Tetragonal Cu3AuIn8 from first principles

This crystal was modelled from AgIn2 (I4/mcm) by replacing Ag by Au, then replacing 75% of the Au by Cu in an ordered pattern.

r2SCAN: meta-GGA DFT, gave the structure
PBEsol: plane-wave DFT, relaxed for itself
PET-MAD-S 1.6: machine-learned potential, relaxed for itself

Computing times, on virtual CPUs of a shared Intel Xeon server
Method | k-points | One run
r2SCAN | 6×5×5 | 2.2 min on 2 CPUs
PBEsol | 6×5×5 | 5.7 min on 2 CPUs
r2SCAN+SOC | 6×5×5 | 6.4 min on 2 CPUs
HSE06 | 6×5×5 | 2.9 min on 8 CPUs
PET-MAD-S 1.6 | n/a | under 1 s on 1 CPU
One run is the wall time to compute the 12-atom cell from scratch, at fixed geometry with those k-points, plus any analysis of its bands, orbitals and charges, which differs between methods.

r2SCAN: This metal's shear constants change too much with the k-mesh or smearing to give. The density of states is a broadened average over interpolated bands, and can be 20% or more from the value at the Fermi level itself.

Method | Formation energy (eV/atom) | Volume per atom (Å³) | Bulk modulus (GPa) | Density of states within 0.4 eV of E_F (states/eV per atom)
r2SCAN | −0.071 | 20.20 | 75 | 0.33
PBEsol | −0.066 | 19.78 | 78 | 0.34
PET-MAD-S 1.6 | −0.052 | 20.10 | 64 | n/a

It has no band gap in r2SCAN. It has none in HSE06 either.

At 0 K, PBEsol finds no imaginary vibration at the zone centre. Its r2SCAN energy of mixing from AuIn2 and CuIn2 in the I4/mcm structure is −4 meV/atom.

The crystal is tetragonal (P422). Its primitive cell in POSCAR format:
Cu3AuIn8
1.0
0 0 -5.4014
0 6.6987 0
6.6987 0 0
Cu Au In
3 1 8
Direct
0.75 0 0
0.25 0.5 0.5
0.25 0 0
0.75 0.5 0.5
0.0042 0.6655 0.1543
0.4958 0.1543 0.6655
0.4958 0.8457 0.3345
0.0042 0.3345 0.8457
0.0042 0.1543 0.3345
0.4958 0.6655 0.8457
0.4958 0.3345 0.1543
0.0042 0.8457 0.6655